Relaxed structures: Ba2GaSnAs

In Ba2GaSnAs, every Ga atom was replaced by Al or In. Each began in the structure of Ba2GaSnAs, and the atoms and the lattice relaxed within its symmetry.

Ba2GaSnAs (P21/m), relaxed in PBEsol (VASP):
{"group": "P2_1/m", "cell": {"a": 7.871, "b": 4.581, "c": 9.981, "beta": 106.86}, "sites": [["As", "2e", 0.1651, 0.25, 0.1718], ["Ba", "2e", 0.1975, 0.75, 0.4028], ["Ba", "2e", 0.2407, 0.75, 0.9673], ["Ga", "2e", 0.4806, 0.25, 0.2642], ["Sn", "2e", 0.3288, 0.25, 0.698]]}

Ba2GaSnAs (P21/m), relaxed in GAM (VASP):
{"group": "P2_1/m", "cell": {"a": 8.192, "b": 4.778, "c": 10.432, "beta": 107.42}, "sites": [["As", "2e", 0.1751, 0.25, 0.1767], ["Ba", "2e", 0.206, 0.75, 0.4008], ["Ba", "2e", 0.2329, 0.75, 0.9692], ["Ga", "2e", 0.4878, 0.25, 0.2589], ["Sn", "2e", 0.3185, 0.25, 0.6996]]}

Ba2AlSnAs (P21/m), relaxed in PBEsol (VASP):
{"group": "P2_1/m", "cell": {"a": 7.955, "b": 4.61, "c": 9.888, "beta": 106.55}, "sites": [["Al", "2e", 0.4756, 0.25, 0.2676], ["As", "2e", 0.1651, 0.25, 0.1716], ["Ba", "2e", 0.188, 0.75, 0.4021], ["Ba", "2e", 0.2388, 0.75, 0.9645], ["Sn", "2e", 0.3355, 0.25, 0.6963]]}

Ba2AlSnAs (P21/m), relaxed in GAM (VASP):
{"group": "P2_1/m", "cell": {"a": 8.197, "b": 4.749, "c": 10.317, "beta": 107.13}, "sites": [["Al", "2e", 0.4789, 0.25, 0.2555], ["As", "2e", 0.1729, 0.25, 0.1759], ["Ba", "2e", 0.213, 0.75, 0.4049], ["Ba", "2e", 0.2363, 0.75, 0.9672], ["Sn", "2e", 0.3289, 0.25, 0.7016]]}

Ba2AlSnAs (P21/m), held on the lattice of Ba2GaSnAs, relaxed in r2SCAN (VASP):
{"group": "P2_1/m", "cell": {"a": 7.993, "b": 4.631, "c": 10.219, "beta": 107.41}, "sites": [["Al", "2e", 0.4835, 0.25, 0.2626], ["As", "2e", 0.1736, 0.25, 0.174], ["Ba", "2e", 0.1905, 0.75, 0.4], ["Ba", "2e", 0.2353, 0.75, 0.9663], ["Sn", "2e", 0.3281, 0.25, 0.6986]]}

Ba2AlSnAs (P21/m), held on the lattice of Ba2GaSnAs, relaxed in PBEsol (VASP):
{"group": "P2_1/m", "cell": {"a": 7.871, "b": 4.581, "c": 9.981, "beta": 106.86}, "sites": [["Al", "2e", 0.4794, 0.25, 0.2679], ["As", "2e", 0.1656, 0.25, 0.171], ["Ba", "2e", 0.1872, 0.75, 0.4005], ["Ba", "2e", 0.2408, 0.75, 0.9662], ["Sn", "2e", 0.3292, 0.25, 0.6949]]}

Ba2AlSnAs (P21/m), held on the lattice of Ba2GaSnAs, relaxed in GAM (VASP):
{"group": "P2_1/m", "cell": {"a": 8.188, "b": 4.778, "c": 10.455, "beta": 107.55}, "sites": [["Al", "2e", 0.4815, 0.25, 0.2555], ["As", "2e", 0.174, 0.25, 0.1759], ["Ba", "2e", 0.2128, 0.75, 0.4028], ["Ba", "2e", 0.2366, 0.75, 0.9692], ["Sn", "2e", 0.3255, 0.25, 0.7008]]}
